Relaxed structures: Al7Ga2P3As6

A uniaxial stress strained Al7Ga2P3As6 along [100]. Positive strain is tensile. Indices refer to the conventional cell of the ordered crystal (Cm). On the hexagonal axes of the simpler crystal in which Al and Ga aren't told apart, [100] is of the type <10-10>. The atoms and the rest of the lattice relaxed, so that the only stress is the imposed one.

Al7Ga2P3As6 (Cm), -1.5% uniaxial strain along [100], relaxed in PBEsol (VASP):
{"group": "Cm", "cell": {"a": 6.76, "b": 11.95, "c": 9.734, "beta": 90.4}, "sites": [["Al", "2a", 0.3318, 0, 0.3337], ["Al", "4b", 0.1658, 0.1667, 0.9935], ["Al", "4b", 0.3327, 0.3333, 0.3337], ["Al", "4b", 0.4992, 0.1666, 0.6741], ["As", "2a", 0.1675, 0.5, 0.2463], ["As", "2a", 0.334, 0, 0.5858], ["As", "4b", 0.1674, 0.1667, 0.2457], ["As", "4b", 0.3342, 0.3335, 0.5858], ["Ga", "2a", 0.1666, 0.5, 0.9941], ["Ga", "2a", 0.499, 0.5, 0.6738], ["P", "2a", 0.0003, 0, 0.9165], ["P", "4b", 0.001, 0.3338, 0.9172]]}

Al7Ga2P3As6 (Cm), -3% uniaxial strain along [100], relaxed in PBEsol (VASP):
{"group": "Cm", "cell": {"a": 6.658, "b": 12.02, "c": 9.756, "beta": 90.86}, "sites": [["Al", "2a", 0.0024, 0, 0.6659], ["Al", "4b", 0.0016, 0.3333, 0.666], ["Al", "4b", 0.1683, 0.1667, 0.0062], ["Al", "4b", 0.3352, 0.3333, 0.3256], ["As", "2a", 0.165, 0.5, 0.7542], ["As", "2a", 0.4983, 0.5, 0.4144], ["As", "4b", 0.1649, 0.1667, 0.7547], ["As", "4b", 0.4984, 0.1664, 0.4146], ["Ga", "2a", 0.1673, 0.5, 0.0057], ["Ga", "2a", 0.3352, 0, 0.3258], ["P", "2a", 0.332, 0, 0.0837], ["P", "4b", 0.3315, 0.3338, 0.0832]]}

Al7Ga2P3As6 (Cm), -4.5% uniaxial strain along [100], relaxed in PBEsol (VASP):
{"group": "Cm", "cell": {"a": 6.555, "b": 12.097, "c": 9.776, "beta": 91.38}, "sites": [["Al", "2a", 0.0035, 0, 0.6655], ["Al", "4b", 0.0026, 0.3333, 0.6657], ["Al", "4b", 0.1691, 0.1668, 0.0059], ["Al", "4b", 0.3363, 0.3332, 0.3253], ["As", "2a", 0.164, 0.5, 0.7546], ["As", "2a", 0.4971, 0.5, 0.4147], ["As", "4b", 0.1639, 0.1666, 0.755], ["As", "4b", 0.4977, 0.1663, 0.415], ["Ga", "2a", 0.168, 0.5, 0.0054], ["Ga", "2a", 0.3361, 0, 0.3253], ["P", "2a", 0.3308, 0, 0.0839], ["P", "4b", 0.3306, 0.3339, 0.0835]]}

Al7Ga2P3As6 (Cm), -4.5% uniaxial strain along [100], other dimensions held, relaxed in PBEsol (VASP):
{"group": "Cm", "cell": {"a": 6.555, "b": 11.888, "c": 9.709, "beta": 90.01}, "sites": [["Al", "2a", 0.3295, 0, 0.3347], ["Al", "4b", 0.1635, 0.1667, 0.9942], ["Al", "4b", 0.3303, 0.3333, 0.3346], ["Al", "4b", 0.4978, 0.1667, 0.6751], ["As", "2a", 0.1691, 0.5, 0.2451], ["As", "2a", 0.3371, 0, 0.5849], ["As", "4b", 0.1693, 0.1667, 0.2446], ["As", "4b", 0.3368, 0.3336, 0.5849], ["Ga", "2a", 0.1646, 0.5, 0.9948], ["Ga", "2a", 0.498, 0.5, 0.6747], ["P", "2a", 0.0017, 0, 0.9158], ["P", "4b", 0.0024, 0.334, 0.9167]]}
